Relaxed structures: PtS

In PtS, one Pt atom in 16 was replaced by Na, Sc or Zr. All runs used one cell of 32 atoms, in which the atoms and the lattice relaxed.

Na substituting for Pt in PtS (P42/mmc), 1 in 16, relaxed in r2SCAN (our DFT code):
{"group": "Fmm2", "cell": {"a": 12.35, "b": 13.953, "c": 14.037}, "sites": [["Na", "4a", 0, 0, 0.0671], ["Pt", "4a", 0, 0, 0.374], ["Pt", "4a", 0, 0, 0.6263], ["Pt", "4a", 0, 0, 0.8715], ["Pt", "8c", 0, 0.2482, 0.1266], ["Pt", "8c", 0, 0.2496, 0.3761], ["Pt", "16e", 0.2472, 0.1302, 0.7519], ["Pt", "16e", 0.2474, 0.1298, 0.5014], ["S", "16e", 0.1236, 0.1267, 0.6263], ["S", "16e", 0.1253, 0.1262, 0.8772], ["S", "16e", 0.1253, 0.1253, 0.3747], ["S", "16e", 0.1329, 0.131, 0.1275]]}

Na substituting for Pt in PtS (P42/mmc), 1 in 16, relaxed in PBEsol (our DFT code):
{"group": "Fmm2", "cell": {"a": 12.268, "b": 13.823, "c": 13.983}, "sites": [["Na", "4a", 0, 0, 0.0636], ["Pt", "4a", 0, 0, 0.3751], ["Pt", "4a", 0, 0, 0.6268], ["Pt", "4a", 0, 0, 0.869], ["Pt", "8c", 0, 0.2476, 0.1266], ["Pt", "8c", 0, 0.2496, 0.3764], ["Pt", "16e", 0.2473, 0.1313, 0.7521], ["Pt", "16e", 0.2476, 0.1302, 0.5015], ["S", "16e", 0.1239, 0.1272, 0.6265], ["S", "16e", 0.1255, 0.1263, 0.877], ["S", "16e", 0.1256, 0.1253, 0.3751], ["S", "16e", 0.1329, 0.1301, 0.1277]]}

Na substituting for Pt in PtS (P42/mmc), 1 in 16, relaxed in SOGGA (VASP):
{"group": "Fmm2", "cell": {"a": 12.244, "b": 13.723, "c": 13.919}, "sites": [["Na", "4a", 0, 0, 0.0614], ["Pt", "4a", 0, 0, 0.3755], ["Pt", "4a", 0, 0, 0.6271], ["Pt", "4a", 0, 0, 0.8675], ["Pt", "8c", 0, 0.2474, 0.1265], ["Pt", "8c", 0, 0.2496, 0.3767], ["Pt", "16e", 0.2474, 0.132, 0.7522], ["Pt", "16e", 0.2478, 0.1302, 0.5016], ["S", "16e", 0.1241, 0.1275, 0.6266], ["S", "16e", 0.1256, 0.1264, 0.8769], ["S", "16e", 0.1258, 0.1254, 0.3754], ["S", "16e", 0.1327, 0.1295, 0.1279]]}

Na substituting for Pt in PtS (P42/mmc), 1 in 16, relaxed in r2SCAN+SOC (our DFT code):
{"group": "Fmm2", "cell": {"a": 12.352, "b": 13.963, "c": 14.019}, "sites": [["Na", "4a", 0, 0, 0.0673], ["Pt", "4a", 0, 0, 0.3745], ["Pt", "4a", 0, 0, 0.6262], ["Pt", "4a", 0, 0, 0.8712], ["Pt", "8c", 0, 0.2493, 0.1269], ["Pt", "8c", 0, 0.2496, 0.3759], ["Pt", "16e", 0.2474, 0.1304, 0.7518], ["Pt", "16e", 0.2476, 0.1304, 0.5014], ["S", "16e", 0.1239, 0.1265, 0.6263], ["S", "16e", 0.1251, 0.1262, 0.877], ["S", "16e", 0.1251, 0.1253, 0.3749], ["S", "16e", 0.132, 0.1312, 0.1274]]}

Sc substituting for Pt in PtS (P42/mmc), 1 in 16, relaxed in r2SCAN (our DFT code):
{"group": "Fmm2", "cell": {"a": 12.326, "b": 14.014, "c": 14.021}, "sites": [["Pt", "4a", 0, 0, 0.376], ["Pt", "4a", 0, 0, 0.6248], ["Pt", "4a", 0, 0, 0.8743], ["Pt", "8c", 0, 0.2487, 0.8764], ["Pt", "8c", 0, 0.2492, 0.1259], ["Pt", "16e", 0.2482, 0.1273, 0.7506], ["Pt", "16e", 0.2486, 0.1253, 0.4998], ["S", "16e", 0.1241, 0.1255, 0.6251], ["S", "16e", 0.1249, 0.1245, 0.8759], ["S", "16e", 0.1258, 0.1272, 0.3752], ["S", "16e", 0.1285, 0.1279, 0.125], ["Sc", "4a", 0, 0, 0.1845]]}

Sc substituting for Pt in PtS (P42/mmc), 1 in 16, relaxed in PBEsol (our DFT code):
{"group": "Fmm2", "cell": {"a": 12.224, "b": 13.893, "c": 13.96}, "sites": [["Pt", "4a", 0, 0, 0.3786], ["Pt", "4a", 0, 0, 0.6247], ["Pt", "4a", 0, 0, 0.8728], ["Pt", "8c", 0, 0.2484, 0.1262], ["Pt", "8c", 0, 0.2488, 0.8762], ["Pt", "16e", 0.2489, 0.1252, 0.4996], ["Pt", "16e", 0.2489, 0.1268, 0.7504], ["S", "16e", 0.1244, 0.1258, 0.625], ["S", "16e", 0.1252, 0.1244, 0.8753], ["S", "16e", 0.1258, 0.1272, 0.3756], ["S", "16e", 0.1282, 0.1267, 0.1245], ["Sc", "4a", 0, 0, 0.1874]]}

Sc substituting for Pt in PtS (P42/mmc), 1 in 16, relaxed in SOGGA (VASP):
{"group": "Fmm2", "cell": {"a": 12.194, "b": 13.807, "c": 13.896}, "sites": [["Pt", "4a", 0, 0, 0.3804], ["Pt", "4a", 0, 0, 0.6244], ["Pt", "4a", 0, 0, 0.8724], ["Pt", "8c", 0, 0.2482, 0.1264], ["Pt", "8c", 0, 0.2488, 0.8759], ["Pt", "16e", 0.2489, 0.1255, 0.4995], ["Pt", "16e", 0.2492, 0.1265, 0.7503], ["S", "16e", 0.1245, 0.1259, 0.625], ["S", "16e", 0.1254, 0.1243, 0.8751], ["S", "16e", 0.1258, 0.1272, 0.3757], ["S", "16e", 0.1281, 0.1265, 0.1243], ["Sc", "4a", 0, 0, 0.1889]]}

Sc substituting for Pt in PtS (P42/mmc), 1 in 16, relaxed in r2SCAN+SOC (our DFT code):
{"group": "Fmm2", "cell": {"a": 12.33, "b": 14.001, "c": 14.01}, "sites": [["Pt", "4a", 0, 0, 0.3762], ["Pt", "4a", 0, 0, 0.6249], ["Pt", "4a", 0, 0, 0.874], ["Pt", "8c", 0, 0.2488, 0.8766], ["Pt", "8c", 0, 0.2493, 0.1257], ["Pt", "16e", 0.2482, 0.1275, 0.7506], ["Pt", "16e", 0.2487, 0.1251, 0.4997], ["S", "16e", 0.1241, 0.1255, 0.625], ["S", "16e", 0.1249, 0.1244, 0.8758], ["S", "16e", 0.1257, 0.1272, 0.3753], ["S", "16e", 0.1284, 0.128, 0.125], ["Sc", "4a", 0, 0, 0.1847]]}

Zr substituting for Pt in PtS (P42/mmc), 1 in 16, relaxed in r2SCAN (our DFT code):
{"group": "Fmm2", "cell": {"a": 12.336, "b": 13.978, "c": 14.077}, "sites": [["Pt", "4a", 0, 0, 0.3755], ["Pt", "4a", 0, 0, 0.6223], ["Pt", "4a", 0, 0, 0.871], ["Pt", "8c", 0, 0.2481, 0.8724], ["Pt", "8c", 0, 0.2484, 0.1256], ["Pt", "16e", 0.2488, 0.1251, 0.4976], ["Pt", "16e", 0.2493, 0.1248, 0.7484], ["S", "16e", 0.1243, 0.1254, 0.6232], ["S", "16e", 0.1254, 0.1239, 0.873], ["S", "16e", 0.1257, 0.1278, 0.3735], ["S", "16e", 0.1279, 0.1267, 0.1223], ["Zr", "4a", 0, 0, 0.1864]]}

Zr substituting for Pt in PtS (P42/mmc), 1 in 16, relaxed in PBEsol (our DFT code):
{"group": "Fmm2", "cell": {"a": 12.231, "b": 13.848, "c": 14.027}, "sites": [["Pt", "4a", 0, 0, 0.3793], ["Pt", "4a", 0, 0, 0.6213], ["Pt", "4a", 0, 0, 0.8699], ["Pt", "8c", 0, 0.2475, 0.1275], ["Pt", "8c", 0, 0.2483, 0.8707], ["Pt", "16e", 0.2491, 0.1259, 0.4974], ["Pt", "16e", 0.2496, 0.1225, 0.2481], ["S", "16e", 0.1248, 0.1257, 0.6232], ["S", "16e", 0.1258, 0.1276, 0.3739], ["S", "16e", 0.1259, 0.1238, 0.8723], ["S", "16e", 0.1276, 0.1253, 0.1218], ["Zr", "4a", 0, 0, 0.1891]]}

Zr substituting for Pt in PtS (P42/mmc), 1 in 16, relaxed in SOGGA (VASP):
{"group": "Fmm2", "cell": {"a": 12.211, "b": 13.729, "c": 13.931}, "sites": [["Pt", "4a", 0, 0, 0.3852], ["Pt", "4a", 0, 0, 0.6156], ["Pt", "4a", 0, 0, 0.8738], ["Pt", "8c", 0, 0.2467, 0.1336], ["Pt", "8c", 0, 0.2485, 0.8644], ["Pt", "16e", 0.2493, 0.1171, 0.2478], ["Pt", "16e", 0.2495, 0.1316, 0.4972], ["S", "16e", 0.1249, 0.1261, 0.6229], ["S", "16e", 0.1261, 0.1276, 0.3737], ["S", "16e", 0.1261, 0.1239, 0.8718], ["S", "16e", 0.1275, 0.1247, 0.1218], ["Zr", "4a", 0, 0, 0.1919]]}

Zr substituting for Pt in PtS (P42/mmc), 1 in 16, relaxed in r2SCAN+SOC (our DFT code):
{"group": "Fmm2", "cell": {"a": 12.332, "b": 13.963, "c": 14.069}, "sites": [["Pt", "4a", 0, 0, 0.3761], ["Pt", "4a", 0, 0, 0.6223], ["Pt", "4a", 0, 0, 0.871], ["Pt", "8c", 0, 0.2482, 0.8724], ["Pt", "8c", 0, 0.2486, 0.1254], ["Pt", "16e", 0.2488, 0.1253, 0.4977], ["Pt", "16e", 0.2496, 0.1251, 0.7482], ["S", "16e", 0.1244, 0.1254, 0.6232], ["S", "16e", 0.1255, 0.1239, 0.873], ["S", "16e", 0.1257, 0.1278, 0.3736], ["S", "16e", 0.1276, 0.1266, 0.1221], ["Zr", "4a", 0, 0, 0.1869]]}
